Relaxed structures from a DFT study of InP (F-43m) with Cd on 3.7% of the In sites (7.3×10²⁰ cm⁻³); periodic array of neutral dopants, at the undoped r2SCAN+rVV10 lattice

They can include metastable forms, forms that only their symmetry keeps from distorting, and reference structures, such as a clean host or a free molecule. Many lattices were held, and may come from another functional.

A doped cell (CdIn26P27), relaxed in r2SCAN on the undoped crystal's lattice:
{"group": "F-43m", "cell": {"a": 17.657}, "sites": [["Cd", "4a", 0, 0, 0], ["In", "16e", 0.1665, 0.1665, 0.3335], ["In", "16e", 0.1668, 0.1668, 0.6668], ["In", "24f", 0, 0, 0.3329], ["In", "48h", 0.0011, 0.166, 0.834], ["P", "4c", 0.25, 0.25, 0.25], ["P", "16e", 0.0832, 0.0832, 0.9168], ["P", "16e", 0.0833, 0.0833, 0.5833], ["P", "24g", 0.0832, 0.25, 0.75], ["P", "48h", 0.0834, 0.0834, 0.2497]]}
